Relaxed structures: Al2NP

In Al2NP, every P atom was replaced by As or Sb. Each began in the structure of Al2NP, and the atoms and the lattice relaxed within its symmetry.

Al2NAs (P3m1), unstable to distortion according to a learned potential, relaxed in r2SCAN+D3(BJ) (VASP):
{"group": "P3m1", "cell": {"a": 3.364, "c": 17.586}, "sites": [["Al", "1a", 0, 0, 0.3266], ["Al", "1a", 0, 0, 0.5958], ["Al", "1a", 0, 0, 0.9958], ["Al", "1b", "1/3", "2/3", 0.1373], ["Al", "1b", "1/3", "2/3", 0.4681], ["Al", "1b", "1/3", "2/3", 0.8061], ["As", "1b", "1/3", "2/3", 0.6712], ["As", "1c", "2/3", "1/3", 0.2139], ["As", "1c", "2/3", "1/3", 0.8834], ["N", "1b", "1/3", "2/3", 0.0323], ["N", "1b", "1/3", "2/3", 0.3632], ["N", "1c", "2/3", "1/3", 0.5062]]}

Al2NAs (P3m1), unstable to distortion according to a learned potential, relaxed in PBE+D3(BJ) (GPAW) (doubtful: it relaxed to a cell whose proportions differ from the given one's by over 8%):
{"group": "P3m1", "cell": {"a": 3.255, "c": 18.53}, "sites": [["Al", "1a", 0, 0, 0.3286], ["Al", "1a", 0, 0, 0.5869], ["Al", "1a", 0, 0, 0], ["Al", "1b", "1/3", "2/3", 0.135], ["Al", "1b", "1/3", "2/3", 0.4652], ["Al", "1b", "1/3", "2/3", 0.8013], ["As", "1b", "1/3", "2/3", 0.6693], ["As", "1c", "2/3", "1/3", 0.2196], ["As", "1c", "2/3", "1/3", 0.8885], ["N", "1b", "1/3", "2/3", 0.0341], ["N", "1b", "1/3", "2/3", 0.3655], ["N", "1c", "2/3", "1/3", 0.5061]]}

Al2NAs (P3m1), held on the lattice of Al2NP, relaxed in r2SCAN+D3(BJ) (VASP):
{"group": "P3m1", "cell": {"a": 3.329, "c": 16.951}, "sites": [["Al", "1a", 0, 0, 0.326], ["Al", "1a", 0, 0, 0.5939], ["Al", "1a", 0, 0, 0.9945], ["Al", "1b", "1/3", "2/3", 0.1376], ["Al", "1b", "1/3", "2/3", 0.4694], ["Al", "1b", "1/3", "2/3", 0.8063], ["As", "1b", "1/3", "2/3", 0.6708], ["As", "1c", "2/3", "1/3", 0.2156], ["As", "1c", "2/3", "1/3", 0.8846], ["N", "1b", "1/3", "2/3", 0.031], ["N", "1b", "1/3", "2/3", 0.3626], ["N", "1c", "2/3", "1/3", 0.5078]]}

Al2NAs (P3m1), held on the lattice of Al2NP, relaxed in PBE+D3(BJ) (GPAW):
{"group": "P3m1", "cell": {"a": 3.315, "c": 17.11}, "sites": [["Al", "1a", 0, 0, 0.3254], ["Al", "1a", 0, 0, 0.5899], ["Al", "1a", 0, 0, 0.9953], ["Al", "1b", "1/3", "2/3", 0.1376], ["Al", "1b", "1/3", "2/3", 0.4683], ["Al", "1b", "1/3", "2/3", 0.8063], ["As", "1b", "1/3", "2/3", 0.6712], ["As", "1c", "2/3", "1/3", 0.2171], ["As", "1c", "2/3", "1/3", 0.8866], ["N", "1b", "1/3", "2/3", 0.0312], ["N", "1b", "1/3", "2/3", 0.3622], ["N", "1c", "2/3", "1/3", 0.5088]]}
